Relaxed structures: ZrO2

In ZrO2, one Zr atom in 16 was replaced by In, Sb or Bi. All runs used one cell of 48 atoms, in which the atoms and the lattice relaxed.

ZrO2 (P21/c), relaxed in HSEsol:
{"group": "P2_1/c", "cell": {"a": 5.11, "b": 5.18, "c": 5.268, "beta": 99.48}, "sites": [["O", "4e", 0.05, 0.2425, 0.0203], ["O", "4e", 0.4299, 0.6647, 0.1571], ["Zr", "4e", 0.2236, 0.5418, 0.791]]}

In substituting for Zr in ZrO2 (P21/c), 1 in 16, spin-polarized, relaxed in r2SCAN:
48
Lattice="4.3157 5.2157 5.2555 -4.3167 5.2169 -5.2559 -6.0538 5.2167 5.2781" pbc="T T T"
In -3.399 5.377 -3.708
O -5.018 6.563 -2.717
O -2.598 6.133 -1.76
Zr -3.849 7.603 -1.106
O -2.135 3.519 -0.792
O -7.3 8.721 -0.789
O -2.137 8.742 -0.798
O -0.287 1.321 -0.18
O -5.411 6.478 -0.106
O -0.227 6.494 -0.11
O -4.949 9.165 0.124
O -3.071 6.933 0.817
Zr -1.319 2.794 1.108
Zr -6.512 8.04 1.12
Zr -1.338 8.051 1.102
Zr -4.277 5.418 1.532
Zr 0.899 5.438 1.524
Zr -4.285 10.65 1.542
O -2.549 4.309 1.832
O -2.561 9.54 1.828
O -7.668 9.508 1.876
O -5.842 6.548 2.512
O -0.681 6.538 2.511
O -5.851 11.777 2.533
O -0.195 3.878 2.744
O -5.351 9.092 2.77
O -0.236 9.051 2.761
O -3.497 6.105 3.439
O 1.672 6.121 3.425
O -3.507 11.329 3.449
Zr -1.77 4.996 3.735
Zr -1.769 10.225 3.733
Zr -6.942 10.213 3.76
Zr -4.715 7.598 4.176
Zr 0.46 7.609 4.162
Zr -4.721 12.842 4.173
O -2.982 8.723 4.463
O -1.107 6.483 5.149
O -5.821 9.172 5.395
O -0.635 9.16 5.384
O -5.846 14.37 5.36
O 1.241 6.93 6.07
O -3.937 6.964 6.062
O -3.934 12.147 6.076
Zr -2.226 8.035 6.368
O -3.421 9.549 7.098
O -1.069 9.099 8.01
Zr -2.641 10.233 9.01

In substituting for Zr in ZrO2 (P21/c), 1 in 16, spin-polarized, relaxed in PBEsol (doubtful):
48
Lattice="4.2863 5.2013 5.2144 -4.2871 5.2032 -5.2156 -6.0347 5.2021 5.2551" pbc="T T T"
In -3.375 5.373 -3.681
O -5 6.548 -2.684
O -2.589 6.1 -1.722
Zr -3.831 7.573 -1.091
O -2.115 3.488 -0.8
O -7.259 8.681 -0.786
O -2.119 8.705 -0.804
O -0.291 1.313 -0.174
O -5.391 6.458 -0.09
O -0.233 6.474 -0.102
O -4.92 9.143 0.124
O -3.068 6.933 0.837
Zr -1.308 2.794 1.101
Zr -6.475 8.023 1.122
Zr -1.333 8.034 1.097
Zr -4.263 5.41 1.53
Zr 0.887 5.429 1.513
Zr -4.276 10.627 1.542
O -2.533 4.31 1.81
O -2.548 9.531 1.806
O -7.62 9.501 1.858
O -5.823 6.532 2.513
O -0.688 6.522 2.503
O -5.833 11.748 2.535
O -0.192 3.863 2.72
O -0.238 9.022 2.737
O -5.325 9.066 2.755
O -3.492 6.07 3.437
O 1.651 6.088 3.415
O -3.502 11.286 3.448
Zr -1.762 4.974 3.713
Zr -1.76 10.19 3.711
Zr -6.914 10.178 3.75
Zr 0.445 7.582 4.137
Zr -4.704 7.57 4.156
Zr -4.714 12.801 4.156
O -2.969 8.685 4.421
O -1.116 6.463 5.126
O -0.636 9.136 5.343
O -5.824 14.327 5.327
O -5.797 9.149 5.364
O 1.218 6.924 6.046
O -3.936 6.971 6.04
O -3.932 12.128 6.058
Zr -2.223 8.019 6.33
O -3.41 9.543 7.042
O -1.074 9.072 7.953
Zr -2.64 10.198 8.953

In substituting for Zr in ZrO2 (P21/c), 1 in 16, spin-polarized, relaxed in r2SCAN+D3(BJ)-ATM:
48
Lattice="4.3085 5.2113 5.244 -4.3093 5.2121 -5.2441 -6.0378 5.2122 5.2619" pbc="T T T"
In -3.396 5.372 -3.701
O -5.011 6.558 -2.708
O -2.6 6.118 -1.746
Zr -3.845 7.599 -1.104
O -2.124 3.508 -0.801
O -7.277 8.702 -0.8
O -2.126 8.723 -0.807
O -0.289 1.317 -0.173
O -5.404 6.471 -0.104
O -0.23 6.487 -0.107
O -4.933 9.158 0.118
O -3.07 6.936 0.822
Zr -1.316 2.792 1.105
Zr -6.497 8.032 1.115
Zr -1.333 8.043 1.098
Zr -4.268 5.413 1.526
Zr 0.897 5.433 1.521
Zr -4.274 10.64 1.537
O -2.536 4.317 1.817
O -2.547 9.541 1.812
O -7.643 9.513 1.857
O -5.832 6.543 2.508
O -0.682 6.534 2.508
O -5.839 11.768 2.528
O -0.19 3.874 2.734
O -0.23 9.043 2.749
O -5.334 9.082 2.757
O -3.494 6.09 3.439
O 1.664 6.106 3.426
O -3.505 11.308 3.449
Zr -1.764 4.993 3.725
Zr -6.922 10.204 3.746
Zr -1.763 10.216 3.722
Zr -4.703 7.593 4.164
Zr 0.459 7.603 4.151
Zr -4.708 12.831 4.161
O -2.966 8.703 4.441
O -1.106 6.477 5.139
O -5.827 14.358 5.34
O -5.802 9.165 5.375
O -0.628 9.153 5.366
O 1.234 6.935 6.064
O -3.932 6.967 6.057
O -3.929 12.147 6.069
Zr -2.216 8.027 6.351
O -3.403 9.551 7.069
O -1.059 9.09 7.985
Zr -2.629 10.225 8.985

In substituting for Zr in ZrO2 (P21/c), 1 in 16, spin-polarized, relaxed in HSE06:
48
Lattice="4.3075 5.1842 5.246 -4.3228 5.2107 -5.2598 -6.0391 5.1993 5.2518" pbc="T T T"
In -3.419 5.339 -3.759
O -4.93 6.559 -2.727
O -2.585 6.148 -1.582
Zr -3.932 7.668 -1.111
O -2.126 3.518 -0.757
O -7.325 8.766 -0.757
O -2.194 8.767 -0.775
O -0.28 1.303 -0.193
O -5.422 6.482 -0.122
O -0.19 6.458 -0.133
O -4.964 9.129 0.121
O -2.984 6.769 0.618
Zr -1.338 2.791 1.094
Zr -6.548 8.036 1.117
Zr -1.339 8.028 1.058
Zr -4.294 5.379 1.502
Zr 0.912 5.433 1.517
Zr -4.264 10.623 1.518
O -2.592 4.247 1.857
O -2.591 9.433 1.851
O -7.687 9.51 1.929
O -5.827 6.527 2.476
O -0.677 6.531 2.474
O -5.83 11.724 2.501
O -0.237 3.9 2.734
O -0.241 9.031 2.739
O -5.351 9.05 2.763
O -3.463 6.156 3.322
O 1.675 6.127 3.372
O -3.468 11.322 3.379
Zr -1.803 5.005 3.698
Zr -1.784 10.162 3.713
Zr -6.874 10.131 3.766
Zr 0.472 7.58 4.14
Zr -4.695 12.793 4.127
Zr -4.697 7.555 4.161
O -2.997 8.707 4.482
O -1.09 6.456 5.118
O -5.864 14.296 5.307
O -5.807 9.125 5.379
O -0.652 9.117 5.355
O -3.928 6.9 6.045
O 1.265 6.851 6.015
O -3.921 12.105 6.014
Zr -2.244 7.99 6.345
O -3.43 9.493 7.089
O -1.079 9.057 7.977
Zr -2.666 10.183 8.959

In substituting for Zr in ZrO2 (P21/c), 1 in 16, spin-polarized, relaxed in HSEsol:
48
Lattice="4.2794 5.1617 5.1975 -4.2911 5.1892 -5.2152 -5.9917 5.1734 5.2001" pbc="T T T"
In -3.394 5.327 -3.722
O -4.906 6.53 -2.699
O -2.606 6.073 -1.525
Zr -3.9 7.631 -1.112
O -2.092 3.469 -0.778
O -7.253 8.705 -0.776
O -2.152 8.696 -0.802
O -0.283 1.293 -0.177
O -0.196 6.434 -0.123
O -5.386 6.452 -0.112
O -4.915 9.092 0.102
O -2.962 6.751 0.623
Zr -1.31 7.995 1.043
Zr -1.323 2.777 1.079
Zr -6.492 8.002 1.101
Zr -4.267 5.351 1.486
Zr 0.906 5.407 1.501
Zr -4.237 10.574 1.501
O -2.558 4.25 1.815
O -2.558 9.409 1.808
O -7.615 9.498 1.884
O -5.791 6.501 2.462
O -0.675 6.507 2.461
O -5.794 11.676 2.485
O -0.224 3.878 2.692
O -5.304 9.009 2.719
O -0.224 8.991 2.699
O -3.446 6.111 3.303
O 1.648 6.067 3.365
O -3.453 11.248 3.366
Zr -1.78 4.982 3.66
Zr -6.827 10.095 3.725
Zr -1.761 10.118 3.673
Zr -4.666 7.525 4.119
Zr 0.469 7.546 4.101
Zr -4.658 12.738 4.085
O -2.957 8.644 4.415
O -1.088 6.424 5.082
O -5.802 14.241 5.243
O -5.753 9.089 5.312
O -0.637 9.076 5.29
O 1.242 6.845 5.981
O -3.915 6.896 6.01
O -3.904 12.079 5.978
Zr -2.218 7.95 6.282
O -3.378 9.48 6.993
O -1.056 9.013 7.889
Zr -2.633 10.138 8.872

Sb substituting for Zr in ZrO2 (P21/c), 1 in 16, spin-polarized, relaxed in r2SCAN:
48
Lattice="4.2998 5.2091 5.2814 -4.3206 5.235 -5.2903 -6.0249 5.2296 5.2795" pbc="T T T"
Sb -3.314 5.415 -3.651
O -4.998 6.597 -2.745
O -2.628 6.117 -1.849
Zr -3.858 7.648 -1.113
O -2.13 3.541 -0.798
O -7.278 8.736 -0.811
O -2.14 8.742 -0.812
O -0.323 1.358 -0.234
O -5.418 6.5 -0.134
O -0.249 6.492 -0.121
O -4.937 9.178 0.113
O -3.067 6.94 0.775
Zr -1.324 2.816 1.097
Zr -6.498 8.033 1.086
Zr -1.356 8.063 1.093
Zr -4.246 5.433 1.514
Zr 0.901 5.447 1.538
Zr -4.274 10.673 1.527
O -2.532 4.326 1.834
O -2.555 9.55 1.841
O -7.66 9.57 1.851
O -5.819 6.557 2.476
O -0.684 6.57 2.513
O -5.849 11.792 2.515
O -0.194 3.891 2.759
O -5.374 9.098 2.76
O -0.204 9.089 2.77
O -3.498 6.109 3.432
O 1.653 6.11 3.438
O -3.522 11.325 3.446
Zr -1.776 5.007 3.738
Zr -1.802 10.217 3.747
Zr -6.891 10.223 3.786
Zr -4.709 7.597 4.155
Zr 0.47 7.604 4.182
Zr -4.707 12.859 4.158
O -2.983 8.713 4.491
O -1.107 6.483 5.164
O -5.829 14.382 5.345
O -5.784 9.194 5.402
O -0.643 9.168 5.399
O -3.952 6.941 6.086
O 1.233 6.933 6.09
O -3.94 12.184 6.081
Zr -2.206 8.053 6.394
O -3.401 9.561 7.112
O -1.057 9.094 8.026
Zr -2.634 10.237 9.024

Sb substituting for Zr in ZrO2 (P21/c), 1 in 16, spin-polarized, relaxed in PBEsol:
48
Lattice="4.2709 5.202 5.2311 -4.2856 5.2209 -5.2378 -6.006 5.2166 5.2526" pbc="T T T"
Sb -3.31 5.413 -3.641
O -4.98 6.582 -2.7
O -2.617 6.086 -1.797
Zr -3.838 7.62 -1.091
O -2.1 3.502 -0.812
O -7.228 8.691 -0.81
O -2.11 8.699 -0.818
O -0.303 1.325 -0.191
O -5.396 6.48 -0.106
O -0.25 6.476 -0.106
O -4.905 9.163 0.111
O -3.068 6.95 0.806
Zr -1.318 2.822 1.092
Zr -6.461 8.023 1.091
Zr -1.347 8.047 1.091
Zr -4.239 5.428 1.519
Zr 0.89 5.441 1.524
Zr -4.258 10.655 1.528
O -2.512 4.342 1.804
O -7.602 9.574 1.828
O -2.533 9.555 1.81
O -5.807 6.548 2.491
O -0.689 6.553 2.507
O -5.827 11.772 2.522
O -0.189 3.878 2.726
O -5.341 9.078 2.739
O -0.212 9.057 2.74
O -3.496 6.074 3.436
O 1.633 6.076 3.43
O -3.519 11.279 3.45
Zr -1.766 4.989 3.713
Zr -1.789 10.191 3.722
Zr -6.862 10.197 3.766
Zr -4.695 7.58 4.135
Zr 0.457 7.583 4.15
Zr -4.692 12.821 4.142
O -2.963 8.675 4.44
O -1.115 6.469 5.136
O -0.638 9.153 5.35
O -5.798 14.352 5.315
O -5.757 9.171 5.362
O 1.207 6.946 6.062
O -3.945 6.96 6.059
O -3.939 12.181 6.066
Zr -2.195 8.043 6.347
O -3.383 9.564 7.043
O -1.057 9.077 7.96
Zr -2.633 10.207 8.957

Sb substituting for Zr in ZrO2 (P21/c), 1 in 16, spin-polarized, relaxed in r2SCAN+D3(BJ)-ATM:
48
Lattice="4.2915 5.2077 5.2653 -4.3114 5.2324 -5.2738 -6.0059 5.2274 5.2582" pbc="T T T"
Sb -3.31 5.415 -3.643
O -4.989 6.596 -2.734
O -2.632 6.099 -1.829
Zr -3.849 7.644 -1.111
O -2.114 3.523 -0.813
O -7.247 8.714 -0.829
O -2.122 8.721 -0.825
O -0.323 1.35 -0.221
O -5.407 6.494 -0.13
O -0.253 6.488 -0.115
O -4.919 9.177 0.105
O -3.07 6.955 0.787
Zr -1.319 2.815 1.093
Zr -6.479 8.03 1.08
Zr -1.349 8.058 1.088
Zr -4.237 5.431 1.507
Zr 0.898 5.444 1.533
Zr -4.263 10.667 1.52
O -2.512 4.344 1.81
O -7.626 9.586 1.823
O -2.536 9.563 1.818
O -5.808 6.557 2.472
O -0.685 6.569 2.51
O -5.836 11.79 2.509
O -0.187 3.886 2.744
O -5.353 9.092 2.742
O -0.198 9.082 2.755
O -3.498 6.089 3.435
O 1.64 6.09 3.444
O -3.522 11.302 3.45
Zr -1.767 5.006 3.725
Zr -1.793 10.214 3.733
Zr -6.87 10.22 3.768
Zr -4.695 7.595 4.139
Zr -4.693 12.854 4.142
Zr 0.47 7.602 4.168
O -2.962 8.693 4.459
O -1.106 6.479 5.151
O -5.805 14.379 5.32
O -5.76 9.191 5.375
O -0.633 9.166 5.375
O 1.222 6.949 6.086
O -3.948 6.957 6.079
O -3.938 12.199 6.076
Zr -2.194 8.049 6.371
O -3.376 9.574 7.07
O -1.045 9.089 7.993
Zr -2.62 10.234 8.991

Sb substituting for Zr in ZrO2 (P21/c), 1 in 16, spin-polarized, relaxed in HSE06:
48
Lattice="4.2883 5.1829 5.263 -4.3097 5.2091 -5.2718 -6.0236 5.2038 5.2725" pbc="T T T"
Sb -3.303 5.389 -3.637
O -4.982 6.562 -2.734
O -2.613 6.104 -1.856
Zr -3.851 7.611 -1.101
O -2.138 3.541 -0.774
O -7.282 8.713 -0.781
O -2.15 8.72 -0.786
O -0.312 1.354 -0.238
O -5.403 6.471 -0.13
O -0.24 6.462 -0.124
O -4.941 9.131 0.121
O -3.053 6.888 0.759
Zr -1.327 2.801 1.092
Zr -6.495 7.993 1.087
Zr -1.358 8.024 1.089
Zr -4.24 5.407 1.518
Zr 0.9 5.42 1.537
Zr -4.268 10.62 1.531
O -2.543 4.285 1.851
O -7.67 9.502 1.874
O -2.567 9.483 1.858
O -5.806 6.523 2.472
O -0.677 6.534 2.503
O -5.838 11.731 2.512
O -0.205 3.874 2.755
O -0.219 9.043 2.768
O -5.38 9.055 2.762
O -3.484 6.098 3.408
O 1.66 6.099 3.408
O -3.509 11.289 3.421
Zr -1.781 4.982 3.727
Zr -1.806 10.167 3.736
Zr -6.891 10.172 3.783
Zr -4.705 7.56 4.15
Zr 0.467 7.566 4.172
Zr -4.705 12.795 4.156
O -2.997 8.691 4.502
O -1.102 6.453 5.149
O -5.835 14.309 5.339
O -5.793 9.147 5.397
O -0.658 9.121 5.39
O -3.929 12.102 6.049
O -3.94 6.884 6.054
O 1.237 6.879 6.053
Zr -2.213 8.015 6.377
O -3.418 9.492 7.118
O -1.074 9.051 8.009
Zr -2.644 10.186 9.002

Sb substituting for Zr in ZrO2 (P21/c), 1 in 16, spin-polarized, relaxed in HSEsol:
48
Lattice="4.2593 5.1637 5.2145 -4.2788 5.188 -5.2229 -5.9774 5.1829 5.2212" pbc="T T T"
Sb -3.286 5.37 -3.611
O -4.951 6.537 -2.699
O -2.61 6.053 -1.817
Zr -3.825 7.579 -1.092
O -2.105 3.499 -0.794
O -7.209 8.648 -0.802
O -2.112 8.654 -0.806
O -0.312 1.338 -0.213
O -5.37 6.442 -0.118
O -0.245 6.433 -0.109
O -4.897 9.1 0.105
O -3.048 6.889 0.778
Zr -1.313 2.79 1.082
Zr -6.442 7.962 1.075
Zr -1.342 7.99 1.079
Zr -4.213 5.384 1.506
Zr 0.89 5.397 1.522
Zr -4.24 10.577 1.517
O -2.505 4.298 1.808
O -7.593 9.496 1.825
O -2.53 9.475 1.814
O -5.772 6.501 2.464
O -0.678 6.51 2.494
O -5.802 11.689 2.5
O -0.193 3.855 2.716
O -5.332 9.017 2.72
O -0.209 9.005 2.729
O -3.475 6.045 3.402
O 1.633 6.047 3.403
O -3.5 11.215 3.415
Zr -1.76 4.964 3.692
Zr -6.835 10.135 3.741
Zr -1.785 10.129 3.699
Zr -4.674 7.533 4.111
Zr 0.461 7.539 4.134
Zr -4.671 12.745 4.117
O -2.955 8.627 4.434
O -1.101 6.427 5.113
O -5.737 9.11 5.331
O -0.642 9.089 5.325
O -5.778 14.257 5.281
O -3.926 6.885 6.022
O 1.212 6.883 6.023
O -3.916 12.086 6.019
Zr -2.188 7.982 6.315
O -3.371 9.484 7.024
O -1.054 9.014 7.922
Zr -2.616 10.147 8.915

Bi substituting for Zr in ZrO2 (P21/c), 1 in 16, spin-polarized, relaxed in r2SCAN:
48
Lattice="4.3185 5.2431 5.2831 -4.3185 5.2466 -5.2866 -6.03 5.2431 5.2841" pbc="T T T"
Bi -3.362 5.43 -3.732
O -5.038 6.635 -2.721
O -2.612 6.141 -1.764
Zr -3.85 7.666 -1.106
O -2.116 3.522 -0.813
O -7.278 8.748 -0.816
O -2.132 8.765 -0.817
O -0.287 1.327 -0.206
O -5.413 6.507 -0.122
O -0.23 6.513 -0.112
O -4.935 9.211 0.112
O -3.095 6.995 0.824
Zr -1.342 2.844 1.1
Zr -6.487 8.048 1.088
Zr -1.373 8.072 1.107
Zr -4.258 5.45 1.53
Zr 0.909 5.472 1.533
Zr -4.266 10.707 1.533
O -2.527 4.359 1.828
O -2.529 9.619 1.819
O -7.567 9.602 1.855
O -5.825 6.585 2.497
O -0.68 6.571 2.516
O -5.834 11.846 2.526
O -0.187 3.902 2.756
O -5.328 9.136 2.77
O -0.245 9.073 2.787
O 1.661 6.129 3.446
O -3.502 6.114 3.459
O -3.515 11.355 3.462
Zr -1.767 5.021 3.747
Zr -6.894 10.259 3.792
Zr -1.785 10.263 3.753
Zr -4.684 7.644 4.152
Zr 0.483 7.631 4.188
Zr -4.689 12.893 4.165
O -2.948 8.746 4.465
O -1.093 6.51 5.168
O -5.852 14.398 5.331
O -5.792 9.223 5.405
O -0.615 9.214 5.409
O 1.239 6.985 6.106
O -3.923 7.071 6.075
O -3.935 12.248 6.1
Zr -2.173 8.099 6.395
O -3.373 9.629 7.1
O -1.04 9.141 8.035
Zr -2.639 10.27 9.015

Bi substituting for Zr in ZrO2 (P21/c), 1 in 16, spin-polarized, relaxed in PBEsol:
48
Lattice="4.2898 5.2319 5.238 -4.2894 5.2336 -5.24 -6.01 5.2315 5.2558" pbc="T T T"
Bi -3.346 5.421 -3.7
O -5.021 6.623 -2.68
O -2.603 6.108 -1.716
Zr -3.838 7.642 -1.088
O -2.094 3.492 -0.824
O -7.231 8.705 -0.818
O -2.113 8.726 -0.824
O -0.291 1.319 -0.193
O -5.394 6.487 -0.1
O -0.234 6.495 -0.097
O -4.904 9.193 0.109
O -3.095 7.001 0.845
Zr -1.333 2.846 1.093
Zr -6.451 8.034 1.091
Zr -1.365 8.057 1.101
Zr -4.248 5.442 1.529
Zr 0.898 5.465 1.523
Zr -4.254 10.688 1.532
O -2.509 4.371 1.8
O -7.508 9.608 1.832
O -2.51 9.618 1.792
O -5.809 6.571 2.501
O -0.687 6.558 2.511
O -5.816 11.823 2.53
O -0.184 3.89 2.725
O -5.3 9.111 2.748
O -0.248 9.045 2.758
O 1.639 6.094 3.437
O -3.501 6.078 3.459
O -3.515 11.306 3.464
Zr -1.759 5.005 3.721
Zr -1.777 10.234 3.729
Zr -6.86 10.232 3.776
Zr -4.673 7.622 4.13
Zr -4.677 12.858 4.146
Zr 0.469 7.607 4.159
O -2.93 8.704 4.418
O -1.103 6.493 5.143
O -5.831 14.363 5.29
O -5.765 9.203 5.366
O -0.613 9.197 5.359
O 1.213 6.99 6.079
O -3.925 7.087 6.055
O -3.935 12.243 6.083
Zr -2.165 8.085 6.349
O -3.357 9.629 7.033
O -1.041 9.119 7.968
Zr -2.636 10.24 8.95

Bi substituting for Zr in ZrO2 (P21/c), 1 in 16, spin-polarized, relaxed in r2SCAN+D3(BJ)-ATM:
48
Lattice="4.3109 5.2426 5.2659 -4.3111 5.2462 -5.2693 -6.0074 5.2428 5.2569" pbc="T T T"
Bi -3.357 5.429 -3.722
O -5.031 6.636 -2.71
O -2.622 6.116 -1.739
Zr -3.842 7.667 -1.105
O -2.097 3.499 -0.833
O -7.242 8.723 -0.841
O -2.112 8.741 -0.836
O -0.292 1.323 -0.196
O -5.403 6.504 -0.12
O -0.236 6.511 -0.104
O -4.915 9.213 0.1
O -3.1 7.017 0.838
Zr -1.336 2.842 1.094
Zr -6.466 8.046 1.079
Zr -1.365 8.069 1.101
Zr -4.247 5.448 1.52
Zr 0.907 5.47 1.528
Zr -4.254 10.704 1.524
O -2.504 4.382 1.798
O -7.524 9.631 1.815
O -2.505 9.64 1.79
O -5.812 6.586 2.489
O -0.681 6.573 2.513
O -5.82 11.848 2.518
O -0.178 3.898 2.737
O -5.305 9.131 2.746
O -0.235 9.069 2.768
O -3.505 6.09 3.464
O 1.645 6.105 3.454
O -3.517 11.33 3.466
Zr -1.757 5.023 3.73
Zr -1.774 10.264 3.736
Zr -6.869 10.261 3.768
Zr -4.668 7.646 4.132
Zr -4.672 12.894 4.144
Zr 0.484 7.631 4.171
O -2.919 8.72 4.424
O -1.091 6.507 5.154
O -5.824 14.4 5.297
O -5.764 9.225 5.37
O -0.602 9.216 5.378
O 1.226 7.006 6.102
O -3.925 7.098 6.072
O -3.933 12.272 6.093
Zr -2.159 8.096 6.366
O -3.341 9.652 7.047
O -1.024 9.138 7.994
Zr -2.62 10.271 8.975

Bi substituting for Zr in ZrO2 (P21/c), 1 in 16, spin-polarized, relaxed in HSE06:
48
Lattice="4.3071 5.2103 5.2685 -4.3089 5.2169 -5.2736 -6.0336 5.2121 5.2837" pbc="T T T"
Bi -3.351 5.399 -3.717
O -5.017 6.59 -2.719
O -2.589 6.136 -1.79
Zr -3.842 7.623 -1.096
O -2.134 3.532 -0.779
O -7.293 8.73 -0.777
O -2.147 8.743 -0.784
O -0.277 1.328 -0.216
O -5.398 6.474 -0.122
O -0.22 6.479 -0.118
O -4.944 9.153 0.123
O -3.072 6.924 0.797
Zr -1.345 2.826 1.096
Zr -6.488 8.002 1.091
Zr -1.376 8.026 1.105
Zr -4.253 5.419 1.535
Zr 0.908 5.44 1.531
Zr -4.263 10.646 1.537
O -2.552 9.53 1.848
O -2.547 4.303 1.856
O -7.602 9.504 1.895
O -5.814 6.542 2.491
O -0.673 6.529 2.506
O -5.826 11.77 2.522
O -0.202 3.881 2.757
O -0.26 9.025 2.79
O -5.341 9.086 2.776
O -3.485 6.109 3.425
O 1.673 6.123 3.41
O -3.499 11.321 3.429
Zr -1.776 4.991 3.738
Zr -1.795 10.201 3.747
Zr -6.9 10.197 3.793
Zr -4.686 7.599 4.15
Zr 0.478 7.586 4.182
Zr -4.69 12.816 4.166
O -2.975 8.726 4.493
O -1.088 6.474 5.154
O -5.861 14.316 5.34
O -5.807 9.166 5.408
O -0.636 9.155 5.408
O -3.906 6.982 6.037
O 1.249 6.912 6.065
O -3.92 12.139 6.062
Zr -2.188 8.051 6.386
O -3.404 9.536 7.124
O -1.065 9.089 8.029
Zr -2.654 10.21 9.003

Bi substituting for Zr in ZrO2 (P21/c), 1 in 16, spin-polarized, relaxed in HSEsol:
48
Lattice="4.2771 5.193 5.2171 -4.2792 5.1997 -5.222 -5.9816 5.1951 5.2237" pbc="T T T"
Bi -3.332 5.382 -3.683
O -4.988 6.571 -2.682
O -2.596 6.075 -1.741
Zr -3.818 7.598 -1.087
O -2.093 3.483 -0.808
O -7.21 8.659 -0.809
O -2.107 8.676 -0.811
O -0.284 1.316 -0.194
O -5.366 6.448 -0.11
O -0.229 6.454 -0.102
O -4.895 9.128 0.103
O -3.075 6.94 0.82
Zr -1.329 2.816 1.083
Zr -6.432 7.976 1.076
Zr -1.359 7.998 1.09
Zr -4.225 5.399 1.517
Zr 0.898 5.419 1.518
Zr -4.233 10.608 1.519
O -2.501 4.329 1.801
O -7.509 9.525 1.826
O -2.505 9.537 1.794
O -5.777 6.524 2.478
O -0.675 6.513 2.496
O -5.787 11.736 2.506
O -0.188 3.864 2.713
O -5.291 9.05 2.727
O -0.243 8.992 2.743
O -3.481 6.048 3.424
O 1.64 6.063 3.409
O -3.495 11.241 3.427
Zr -1.753 4.976 3.698
Zr -6.837 10.167 3.744
Zr -1.772 10.169 3.705
Zr -4.652 7.576 4.106
Zr 0.472 7.562 4.139
Zr -4.654 12.775 4.12
O -2.923 8.655 4.409
O -1.088 6.449 5.115
O -5.744 9.138 5.332
O -0.616 9.128 5.333
O -5.8 14.273 5.266
O 1.218 6.928 6.037
O -3.902 7.004 6.012
O -3.911 12.142 6.033
Zr -2.159 8.021 6.314
O -3.346 9.545 7.011
O -1.039 9.054 7.93
Zr -2.62 10.177 8.905
